Crystal record: Ca3ScNBiSb (C2/c)

This crystal was derived from Ca3InNSb2 (Immm) by replacing In by Sc, then replacing 50% of the Sb by Bi in an ordered pattern.

The geometry is from r2SCAN (VASP, 520 eV cutoff) under symmetry constraints. Single-point runs followed with the hybrid HSE06 (VASP). Values from PBEsol (VASP) and the machine-learned potential PET-OMat-S follow a separate relaxation.

Computing times, on virtual CPUs of a shared Intel Xeon server
Method | k-points | One run
r2SCAN (VASP) | 5×5×5 | 5.4 min on 16 CPUs
PBEsol (VASP) | 5×5×5 | 4 min on 12 CPUs
HSE06 (VASP) | 3×3×3 | 36 min on 16 CPUs
PET-OMat-S | n/a | under 1 s on 1 CPU
One run is the wall time to compute the 14-atom cell from scratch, at fixed geometry with those k-points, plus any analysis of its bands, orbitals and charges, which differs between methods.

Spin-orbit coupling is left out of the properties listed below, though the crystal holds Bi and Sb. The density of states is a broadened average over interpolated bands, and can be 20% or more from the value at the Fermi level itself.

Property | Method and value
Band gap (eV) | r2SCAN gives 0.09, HSE06 gives 0.37, PBEsol gives 0.00
Formation energy (eV/atom) | r2SCAN gives −1.320, PBEsol gives −1.185, PET-OMat-S gives −1.110
Volume per atom (Å³) | r2SCAN gives 24.78, PBEsol gives 24.01, PET-OMat-S gives 25.02
Bulk modulus (GPa) | PET-OMat-S gives 53
Density of states within 0.4 eV of E_F (states/eV per atom) | PBEsol gives 0.08

GAM in the program VASP disagrees on the formation energy, giving −0.639 eV/atom.

At 0 K, PET-OMat-S finds it unstable, with imaginary vibration at the zone centre (down to 114i cm⁻¹).

The crystal is monoclinic (C2/c). Its primitive cell in extended XYZ format, in Å:
14
Lattice="4.7472 4.5309 0 -4.7475 4.5312 0 -2.3736 -2.2655 8.0627" pbc="T T T"
N -4.747 2.266 8.061
N 2.374 4.531 0.002
Ca 0 0 0
Ca 0 4.531 0
Ca -2.374 4.531 2.553
Ca 2.374 4.531 2.592
Ca -4.747 2.266 5.471
Ca 0 2.266 5.509
Sc -2.374 2.266 0
Sc 2.374 2.265 0
Bi -2.374 4.531 5.811
Bi 0 2.266 2.252
Sb -2.374 0 5.864
Sb 0 6.797 2.199